Relaxed structures: SrMg2TeO6

Hydrostatic pressure was applied to SrMg2TeO6. The atoms and the lattice relaxed at each pressure.

SrMg2TeO6 (R-3), relaxed in LDA (VASP):
{"group": "R-3", "cell": {"a": 5.513, "c": 14.119}, "sites": [["Mg", "6c", 0, 0, 0.2949], ["O", "18f", 0.0328, 0.2899, 0.4155], ["Sr", "3a", 0, 0, 0], ["Te", "3b", 0, 0, 0.5]]}

SrMg2TeO6 (R-3), relaxed in r2SCAN+D4 (our DFT code):
{"group": "R-3", "cell": {"a": 5.549, "c": 14.171}, "sites": [["Mg", "6c", 0, 0, 0.2941], ["O", "18f", 0.0344, 0.2896, 0.4166], ["Sr", "3a", 0, 0, 0], ["Te", "3b", 0, 0, 0.5]]}

SrMg2TeO6 (R-3), at 2.5 GPa, relaxed in r2SCAN (our DFT code):
{"group": "R-3", "cell": {"a": 5.529, "c": 14.121}, "sites": [["Mg", "6c", 0, 0, 0.2941], ["O", "18f", 0.0343, 0.7441, 0.4166], ["Sr", "3a", 0, 0, 0], ["Te", "3b", 0, 0, 0.5]]}

SrMg2TeO6 (R-3), at 2.5 GPa, relaxed in PBEsol (our DFT code):
{"group": "R-3", "cell": {"a": 5.533, "c": 14.117}, "sites": [["Mg", "6c", 0, 0, 0.2941], ["O", "18f", 0.0304, 0.741, 0.416], ["Sr", "3a", 0, 0, 0], ["Te", "3b", 0, 0, 0.5]]}

SrMg2TeO6 (R-3), at 2.5 GPa, relaxed in LDA (VASP):
{"group": "R-3", "cell": {"a": 5.481, "c": 14.04}, "sites": [["Mg", "6c", 0, 0, 0.2948], ["O", "18f", 0.0325, 0.2908, 0.4155], ["Sr", "3a", 0, 0, 0], ["Te", "3b", 0, 0, 0.5]]}

SrMg2TeO6 (R-3), at 2.5 GPa, relaxed in r2SCAN+D4 (our DFT code):
{"group": "R-3", "cell": {"a": 5.516, "c": 14.09}, "sites": [["Mg", "6c", 0, 0, 0.294], ["O", "18f", 0.0341, 0.2905, 0.4166], ["Sr", "3a", 0, 0, 0], ["Te", "3b", 0, 0, 0.5]]}

SrMg2TeO6 (R-3), at 5 GPa, relaxed in r2SCAN (our DFT code):
{"group": "R-3", "cell": {"a": 5.498, "c": 14.044}, "sites": [["Mg", "6c", 0, 0, 0.2941], ["O", "18f", 0.0339, 0.291, 0.4167], ["Sr", "3a", 0, 0, 0], ["Te", "3b", 0, 0, 0.5]]}

SrMg2TeO6 (R-3), at 5 GPa, relaxed in PBEsol (our DFT code):
{"group": "R-3", "cell": {"a": 5.5, "c": 14.037}, "sites": [["Mg", "6c", 0, 0, 0.294], ["O", "18f", 0.03, 0.2903, 0.416], ["Sr", "3a", 0, 0, 0], ["Te", "3b", 0, 0, 0.5]]}

SrMg2TeO6 (R-3), at 5 GPa, relaxed in LDA (VASP):
{"group": "R-3", "cell": {"a": 5.452, "c": 13.966}, "sites": [["Mg", "6c", 0, 0, 0.2948], ["O", "18f", 0.0322, 0.2916, 0.4156], ["Sr", "3a", 0, 0, 0], ["Te", "3b", 0, 0, 0.5]]}

SrMg2TeO6 (R-3), at 5 GPa, relaxed in r2SCAN+D4 (our DFT code):
{"group": "R-3", "cell": {"a": 5.485, "c": 14.015}, "sites": [["Mg", "6c", 0, 0, 0.294], ["O", "18f", 0.0337, 0.2913, 0.4167], ["Sr", "3a", 0, 0, 0], ["Te", "3b", 0, 0, 0.5]]}

SrMg2TeO6 (R-3), at 7.5 GPa, relaxed in r2SCAN (our DFT code):
{"group": "R-3", "cell": {"a": 5.469, "c": 13.973}, "sites": [["Mg", "6c", 0, 0, 0.2942], ["O", "18f", 0.0337, 0.2918, 0.4167], ["Sr", "3a", 0, 0, 0], ["Te", "3b", 0, 0, 0.5]]}

SrMg2TeO6 (R-3), at 7.5 GPa, relaxed in PBEsol (our DFT code):
{"group": "R-3", "cell": {"a": 5.47, "c": 13.961}, "sites": [["Mg", "6c", 0, 0, 0.2939], ["O", "18f", 0.0297, 0.2911, 0.4161], ["Sr", "3a", 0, 0, 0], ["Te", "3b", 0, 0, 0.5]]}

SrMg2TeO6 (R-3), at 7.5 GPa, relaxed in LDA (VASP):
{"group": "R-3", "cell": {"a": 5.425, "c": 13.897}, "sites": [["Mg", "6c", 0, 0, 0.2948], ["O", "18f", 0.032, 0.2924, 0.4157], ["Sr", "3a", 0, 0, 0], ["Te", "3b", 0, 0, 0.5]]}

SrMg2TeO6 (R-3), at 7.5 GPa, relaxed in r2SCAN+D4 (our DFT code):
{"group": "R-3", "cell": {"a": 5.456, "c": 13.945}, "sites": [["Mg", "6c", 0, 0, 0.2941], ["O", "18f", 0.0335, 0.7413, 0.4167], ["Sr", "3a", 0, 0, 0], ["Te", "3b", 0, 0, 0.5]]}

SrMg2TeO6 (R-3), at 10 GPa, relaxed in r2SCAN (our DFT code):
{"group": "R-3", "cell": {"a": 5.442, "c": 13.907}, "sites": [["Mg", "6c", 0, 0, 0.2942], ["O", "18f", 0.0334, 0.2926, 0.4167], ["Sr", "3a", 0, 0, 0], ["Te", "3b", 0, 0, 0.5]]}

SrMg2TeO6 (R-3), at 10 GPa, relaxed in PBEsol (our DFT code):
{"group": "R-3", "cell": {"a": 5.443, "c": 13.89}, "sites": [["Mg", "6c", 0, 0, 0.2939], ["O", "18f", 0.0295, 0.2919, 0.4161], ["Sr", "3a", 0, 0, 0], ["Te", "3b", 0, 0, 0.5]]}

SrMg2TeO6 (R-3), at 10 GPa, relaxed in LDA (VASP):
{"group": "R-3", "cell": {"a": 5.399, "c": 13.833}, "sites": [["Mg", "6c", 0, 0, 0.2949], ["O", "18f", 0.0318, 0.2932, 0.4157], ["Sr", "3a", 0, 0, 0], ["Te", "3b", 0, 0, 0.5]]}

SrMg2TeO6 (R-3), at 10 GPa, relaxed in r2SCAN+D4 (our DFT code):
{"group": "R-3", "cell": {"a": 5.43, "c": 13.879}, "sites": [["Mg", "6c", 0, 0, 0.2942], ["O", "18f", 0.0333, 0.2929, 0.4167], ["Sr", "3a", 0, 0, 0], ["Te", "3b", 0, 0, 0.5]]}
